Crystal record: V4FeCo3Pt2Ni6 (C2)

V4FeCo3Pt2Ni6 was modelled from Mn2Fe2PtNi3 (I4mm; itself made from NiFe by substitution) by replacing Mn by V, then replacing 75% of the Fe by Co in an ordered pattern.

Structure relaxed by PBEsol in a DFT program. Relaxed separately: the machine-learned potential MACE-MPA-0 and r2SCAN.

Computing times, on virtual CPUs of a shared AMD EPYC server
Method | k-points | One run
PBEsol | 6×6×6 | 3.8 min on 2 CPUs
r2SCAN | 6×6×6 | 4.2 min on 4 CPUs
MACE-MPA-0 | n/a | under 1 s on 1 CPU
One run is the wall time to compute the 16-atom cell from scratch, at fixed geometry with those k-points, plus any analysis of its bands, orbitals and charges, which differs between methods.

The spins were started parallel, and another order may lie lower.

Property | PBEsol | MACE-MPA-0 | r2SCAN
Formation energy (eV/atom) | −0.165 | −0.173 | −0.189
Spin moment per atom (μB) | 0.66 | n/a | 0.77
Volume per atom (Å³) | 11.61 | 12.14 | 11.89
Bulk modulus (GPa) | n/a | 210 | n/a

It has no band gap in PBEsol, and the states at the Fermi level are mainly V d, Co d and Ni d. The hybrid HSE06 in a DFT program has no result, as its electronic state failed the program's own checks.

At 0 K, MACE-MPA-0 finds no imaginary vibration in a supercell of 64 atoms. Its PBEsol energy of mixing from V2Fe2PtNi3 and V2Co2PtNi3 in the I4mm structure is −6 meV/atom.

The crystal is monoclinic, C2 (No. 5), with a = 5.035 Å, b = 14.655 Å, c = 5.035 Å, β = 90.0°. Its sites are V 2b (0, 0.2544, 1/2), 2a (0, 0.7555, 0), 2b (0, 0.7548, 1/2), 2a (0, 0.2538, 0); Co 2b (0, 0.9955, 1/2), 2a (0, 0.4954, 0), 2b (0, 0.4953, 1/2); Fe 2a (0, 0.9948, 0); Ni 4c (0.248, 0.3780, 0.251), 4c (0.248, 0.3784, 0.748), 4c (0.250, 0.1205, 0.250); Pt 4c (0.248, 0.6233, 0.251).